PtNi2Cu (P-6m2)

PtNi2Cu was built from RuNi2Cu (P-6m2; itself made from Cu by substitution) by replacing Ru by Pt.

Structure relaxed by PBE in the program VASP. Also run on that structure: r2SCAN (VASP). Relaxed separately: the machine-learned potential PET-OMat-S.

Computing times, on virtual CPUs of a shared server
Method | k-points | One run
PBE (VASP) | 15×15×4 | 2.6 min on 1 CPU
r2SCAN (VASP) | 15×15×4 | 7.6 min on 2 CPUs
PET-OMat-S | n/a | under 1 s on 1 CPU
One run is the wall time to compute the 4-atom cell from scratch, at fixed geometry with those k-points, plus any analysis of its bands, orbitals and charges, which differs between methods.

The plasma energy is the unscreened one, from the bands' slopes on the Fermi surface, which was sampled on a fine grid of its own, and not on the k-mesh. It is not the plasmon's energy, which is shifted by transitions between bands. Among metals that have been measured, Drude fits to optical data mostly come within 10% of such values for simple and noble metals. They are up to about 40% lower for transition metals and their compounds, and lower still for strongly correlated ones. The mean over directions is a root mean square. Spin-orbit coupling can matter with Pt: in tests on metals with 5d elements, it lowered the plasma energy by 5% typically and 17% at most. Bulk PtNi2Cu was computed with parallel spins. At its relaxed geometry under PBE, the lower of two antiparallel starts ends about 30 meV per magnetic atom higher, and no other order was tried.

The crystal is hexagonal (P-6m2). Its primitive cell in fractional coordinates:
a, b, c = 2.64, 2.64, 8.415 Å; α, β, γ = 90°, 90°, 120°
Ni 0.3333 0.6667 0.2594
Ni 0.3333 0.6667 0.7406
Cu 0 0 0.5
Pt 0 0 0

Formation energy (eV/atom): PBE gives 0.045, PET-OMat-S gives 0.049
Spin moment per atom (μB): PBE gives 0.33, r2SCAN gives 0.46
Volume per atom (Å³): PBE gives 12.70, PET-OMat-S gives 12.56
Drude plasma energy (mean over directions), in eV: PBE gives 5.74

It has no band gap in PBE, and the states at the Fermi level are mainly Ni d.

At 0 K, PET-OMat-S finds no imaginary vibration in a supercell of 64 atoms. In PBE it is unstable against its elements.